Monoclinic Zr3Pt2Si4 from first principles

This crystal was derived from Zr3Pd2Si4 (C2/m) by replacing Pd by Pt.

VASP relaxed the cell in r2SCAN, with PBE PAW potentials (Si, Zr_sv, Pt), a 450 eV cutoff, Gaussian smearing of 0.1 eV. A copy was also relaxed with the machine-learned potential PET-OMat-S and r2SCAN-L (VASP).

Computing times, on virtual CPUs of a shared Intel Xeon server
Method | k-points | One run
r2SCAN (VASP) | 8×8×4 | not given
r2SCAN (GPAW) | 8×8×4 | 4.8 min on 8 CPUs
r2SCAN-L (VASP) | 8×8×4 | not given
PET-OMat-S | n/a | under 1 s on 1 CPU
One run is the wall time to compute the 9-atom cell from scratch, at fixed geometry with those k-points, plus any analysis of its bands, orbitals and charges, which differs between methods.

r2SCAN-L is an orbital-free form of r2SCAN, which takes the density's Laplacian in place of the kinetic energy density. The density of states is a broadened average over interpolated bands, and can be 20% or more from the value at the Fermi level itself.

data_Zr3Pt2Si4
_symmetry_space_group_name_H-M 'C2/m'
_symmetry_Int_Tables_number 12
_cell_length_a 9.939
_cell_length_b 4.045
_cell_length_c 7.96
_cell_angle_alpha 90
_cell_angle_beta 109.7
_cell_angle_gamma 90
loop_
_atom_site_label
_atom_site_fract_x
_atom_site_fract_y
_atom_site_fract_z
Si1 0.0964 0 0.4328
Si2 0.7275 0 0.0616
Zr1 0 0 0
Zr2 0.3695 0 0.3019
Pt1 0.6564 0 0.313

Property | r2SCAN | PET-OMat-S | r2SCAN-L
Formation energy (eV/atom) | −0.998 | −0.949 | −0.859
Volume per atom (Å³) | 16.74 | 16.87 | 16.82
Bulk modulus (GPa) | n/a | 160 | n/a
Density of states at E_F (states/eV per atom) | 0.28 | n/a | 0.31

It has no band gap in r2SCAN, and the states at the Fermi level are mainly Zr d and Pt d.

At 0 K, PET-OMat-S finds no imaginary vibration in a supercell of 72 atoms.